Zr3RhCu2 (Cmmm)

The starting structure is that of CuZr (Pm-3m), with 1/3 of the Cu replaced by Rh in one ordered arrangement.

How was it computed?
Structure relaxed by PBEsol in the program Quantum ESPRESSO. Relaxed separately: the machine-learned potential PET-OMAD-S.

Computing times, on virtual CPUs of a shared server
Method | k-points | One run
PBEsol (Quantum ESPRESSO) | 9×9×11 | 3.3 min on 8 CPUs
PET-OMAD-S | n/a | under 1 s on 1 CPU
One run is the wall time to compute the 6-atom cell from scratch, at fixed geometry with those k-points, plus any analysis of its bands, orbitals and charges, which differs between methods.

The density of states is a broadened average over interpolated bands, and can be 20% or more from the value at the Fermi level itself.

What does the calculation predict?
Method | Formation energy (eV/atom) | Volume per atom (Å³) | Bulk modulus (GPa) | Density of states at E_F (states/eV per atom)
PBEsol | −0.353 | 16.94 | n/a | 0.88
PET-OMAD-S | −0.339 | 16.89 | 129 | n/a

It has no band gap in PBEsol.

What is known of its stability?
At 0 K, PET-OMAD-S finds no imaginary vibration in a supercell of 24 atoms.

Where are the atoms?
The crystal is orthorhombic (Cmmm). Its primitive cell in extended XYZ format, in Å:
6
Lattice="2.266 -6.7859 0 2.266 6.7859 0 0 0 3.3048" pbc="T T T"
Cu 2.266 2.326 0
Cu 2.266 -2.326 0
Zr 2.266 -4.545 1.652
Zr 2.266 4.545 1.652
Zr 2.266 0 1.652
Rh 0 0 0